Crystal record: ScTi3O4 (Cmmm)

This crystal was modelled from ScTi3N4 (Cmmm; itself made from TiN by substitution) by replacing N by O.

PBEsol: plane-wave DFT (Quantum ESPRESSO), gave the structure
MACE-MPA-0: machine-learned potential, relaxed for itself

Computing times, on virtual CPUs of a shared server
Method | k-points | One run
PBEsol (Quantum ESPRESSO) | 8×8×12 | 2.2 min on 4 CPUs
rSCAN (Quantum ESPRESSO) | 8×8×12 | 11 min on 6 CPUs
MACE-MPA-0 | n/a | under 1 s on 1 CPU
One run is the wall time to compute the 8-atom cell from scratch, at fixed geometry with those k-points, plus any analysis of its bands, orbitals and charges, which differs between methods.

A machine-learned potential finds that this structure, once disturbed, distorts and gains at least 69 meV per atom. The density of states is a broadened average over interpolated bands, and can be 20% or more from the value at the Fermi level itself.

{"space_group": "Cmmm (No. 65)", "abc_angstrom": [6.021, 8.545, 3.03], "angles": [90, 90, 90], "sites": [["O", "4i", 0, 0.2482, 0], ["O", "4h", 0.2473, 0, 0.5], ["Sc", "2b", 0, 0.5, 0], ["Ti", "2a", 0, 0, 0], ["Ti", "4f", 0.25, 0.25, 0.5]]}

Property | PBEsol | MACE-MPA-0
Formation energy (eV/atom) | −2.616 | −2.626
Volume per atom (Å³) | 9.74 | 10.33
Bulk modulus (GPa) | n/a | 214
Density of states at E_F (states/eV per atom) | 0.53 | n/a

It has no band gap in PBEsol, and the states at the Fermi level are mainly Ti d. The tight-binding model GFN1-xTB has no result, as it relaxes the crystal to another structure.

At 0 K, MACE-MPA-0 finds it unstable, with imaginary vibration at the zone centre (down to 171i cm⁻¹).